Ba3Hf3Al2O2 (P-4m2)

This crystal was derived from Ba3Hf3Al2N2 (P-4m2; itself made from La3AlN by substitution) by replacing N by O.

Method
Structure relaxed by PBE in the program VASP. Also run on that structure: r2SCAN+rVV10 (VASP).

Computing times, on virtual CPUs of a shared server
Method | k-points | One run
PBE (VASP) | 7×7×3 | 2.4 min on 2 CPUs
r2SCAN+rVV10 (VASP) | 7×7×3 | 19 min on 1 CPU
One run is the wall time to compute the 10-atom cell from scratch, at fixed geometry with those k-points, plus any analysis of its bands, orbitals and charges, which differs between methods.

A machine-learned potential finds that this structure, once disturbed, distorts and gains at least 262 meV per atom. The density of states is a broadened average over interpolated bands, and can be 20% or more from the value at the Fermi level itself.

Properties
Property | Method and value
Formation energy (eV/atom) | PBE gives −0.724
Volume per atom (Å³) | PBE gives 23.86
Density of states at E_F (states/eV per atom) | PBE gives 0.53, r2SCAN+rVV10 gives 0.47

It has no band gap in PBE, and the states at the Fermi level are mainly Hf d. The machine-learned potential SevenNet-l3i5 has no result, as it relaxes the crystal to another structure.

Structure
The crystal is tetragonal, P-4m2 (No. 115), with a = 4.986 Å, c = 9.599 Å. Its sites are O 2f (1/2, 1/2, 0.286); Al 1a (0, 0, 0), 1d (0, 0, 1/2); Ba 2g (0, 1/2, 0.246), 1b (1/2, 1/2, 0); Hf 2g (1/2, 0, 0.298), 1c (1/2, 1/2, 1/2).